Trigonal In2Ga5PAs6 from first principles

The starting structure is that of GaAs (F-43m), with 2/7 of the Ga replaced by In and 1/7 of the As replaced by P in one ordered arrangement.

Method
We optimised the atoms and lattice with plane-wave r2SCAN in VASP, keeping the symmetry. For comparison we relaxed it with PBEsol (VASP) and the machine-learned potential PET-OMAD-S.

Computing times, on virtual CPUs of a shared Intel Xeon server
Method | k-points | One run
r2SCAN (VASP) | 9×9×9 | 4.9 min on 16 CPUs
PBEsol (VASP) | 9×9×9 | 2.5 min on 12 CPUs
PET-OMAD-S | n/a | under 1 s on 1 CPU
One run is the wall time to compute the 14-atom cell from scratch, at fixed geometry with those k-points, plus any analysis of its bands, orbitals and charges, which differs between methods.

The formation energy's elemental references include orthorhombic P.

Structure
data_In2Ga5PAs6
_symmetry_space_group_name_H-M 'R3m'
_symmetry_Int_Tables_number 160
_cell_length_a 4.071
_cell_length_b 4.071
_cell_length_c 70.165
_cell_angle_alpha 90
_cell_angle_beta 90
_cell_angle_gamma 120
loop_
_atom_site_label
_atom_site_fract_x
_atom_site_fract_y
_atom_site_fract_z
P1 0 0 0.4634
Ga1 0 0 0.0037
Ga2 0 0 0.7167
Ga3 0 0 0.4297
Ga4 0 0 0.1402
Ga5 0 0 0.8532
As1 0 0 0.0387
As2 0 0 0.7516
As3 0 0 0.1753
As4 0 0 0.888
As5 0 0 0.6066
As6 0 0 0.3256
In1 0 0 0.5693
In2 0 0 0.288

Stability
At 0 K, PET-OMAD-S finds no imaginary vibration in a supercell of 56 atoms.

Properties
Property | Method and value
Band gap (eV) | r2SCAN gives 0.33, PBEsol gives 0.00
Formation energy (eV/atom) | r2SCAN gives −0.412, PBEsol gives −0.261, PET-OMAD-S gives −0.261
Volume per atom (Å³) | r2SCAN gives 23.98, PBEsol gives 23.84, PET-OMAD-S gives 23.88
Bulk modulus (GPa) | PET-OMAD-S gives 61
Harmonic-mean electron mass (m_e) | r2SCAN gives 0.040

In r2SCAN the valence edge is mainly As p; the conduction edge is mainly Ga s and As s. AK13 in the program VASP disagrees on the band gap, giving 0.77 eV.